Crystal record: Co2NbOsO7 (Cc)

The starting structure is that of Cd2Nb2O7 (Ima2), with Cd replaced by Co, and the Nb on one of its sites replaced by Os.

Method
VASP relaxed the atoms and the lattice in PBE+U, with PBE PAW potentials (O, Co, Nb_pv, Os), a 520 eV cutoff, Gaussian smearing of 0.05 eV, U = 3.32 eV on Co d and 4×4×4 k-points along the computed cell's own vectors. r2SCAN was run once at that geometry, with no U, from the same starting spins. The spins are collinear and spin–orbit coupling is left out, so no moment has an orbital part. An atom's moment is the part within a sphere round it, so the atoms' moments needn't add up to the cell's. In a test, such moments on V to Ni lay typically 0.2 to 0.4 μB from measured ordered moments. In a test, a search of spin orders like the one below ended with antiparallel spins for three in four known antiferromagnets, and with parallel ones for seven in eight ferromagnets.

Computing times, on virtual CPUs of a shared server
Method | k-points | Work | Runs | Total CPU time
PBE+U (VASP) | 4×4×4 | 1 cell of 22 atoms, relaxed | 20 | 66 h
r2SCAN (VASP) | 4×4×4 | 1 cell of 22 atoms, fixed geometry | 1 | 6.1 h
A total includes any relaxation, mostly from another method's geometry, and further runs for band edges, spin states, other properties or references, whose cells and meshes can differ.

A machine-learned potential finds that the relaxed structure, once disturbed, distorts and gains about 21 meV per atom or more. The PBE+U formation energy is against the pure elements, each relaxed by the same method but with no U on Co. It includes the fitted corrections of Wang et al. (2021) that the Materials Project uses: −0.687 eV for each O and −1.638 eV for each Co. In a test on known compounds, such values lay typically 0.05 eV per atom from measured enthalpies, and over 0.18 in one case of ten. It doesn't show whether the crystal is stable against other compounds.

Structure
The crystal is monoclinic (Cc). Its 22-atom cell in POSCAR format:
Co2NbOsO7
1.0
-3.5669 5.293 3.8363
3.5607 -5.293 3.8307
3.5669 5.293 -3.8364
O Co Nb Os
14 4 2 2
Direct
0.0556 0.6525 0.3231
0.3955 0.2394 0.6931
0.9612 0.7769 0.683
0.3121 0.7177 0.0294
0.0841 0.2445 0.9217
0.704 0.2584 0.3094
0.9414 0.3833 0.6757
0.5463 0.7394 0.3439
0.949 0.7584 0.0544
0.6882 0.2177 0.9056
0.3228 0.7445 0.6604
0.7076 0.8833 0.9419
0.3294 0.1525 0.0969
0.0939 0.2769 0.3156
0.4161 0.4957 0.3992
0.4248 0.4994 0.0059
0.4935 0.9994 0.5746
0.0965 0.9957 0.5796
0.9762 0.4823 0.9847
0.4977 0.9823 0.0061
0.0045 0.9998 0.0004
0.9993 0.4998 0.4953

Spin moments in μB, in the same order of atoms:
PBE+U: −0.01 −0.10 −0.03 0.03 −0.03 0.10 0.10 0.10 −0.10 −0.03 0.03 −0.10 0.01 0.03 2.65 2.67 −2.67 −2.65 −0.03 0.03 −1.46 1.46
r2SCAN: −0.02 −0.13 −0.04 0.04 −0.03 0.12 0.11 0.14 −0.12 −0.04 0.03 −0.12 0.02 0.04 2.59 2.62 −2.62 −2.59 −0.03 0.03 −1.79 1.79

Results
Net spin moment of the 22-atom cell: PBE+U gives 0.00 μB, r2SCAN gives 0.00 μB
Formation energy: PBE+U gives −1.753 eV/atom
Volume: PBE+U gives 13.15 Å³ per atom

In PBE+U the state given has antiparallel spins that cancel, and a gap at the computed k-points. Its spins started with sizes of 4 μB on Co and 1 μB on Os. The crystal was first relaxed from a start with parallel spins, and two other patterns of signs were then tried at that geometry. The lower lay 49 meV per atom of Co or Os below the first state, so it was relaxed in its turn and is the one given. The first had parallel spins, with a net moment of 14.32 μB for this cell. An order that wasn't tried may lie lower. The relaxation kept the symmetry of the atoms and their starting spins. Any distortions of under 0.02 Å were then averaged out. The crystal started in the space group Ima2 and ended in Cc. That change may belong to this one state at 0 K, and need not be seen in a sample.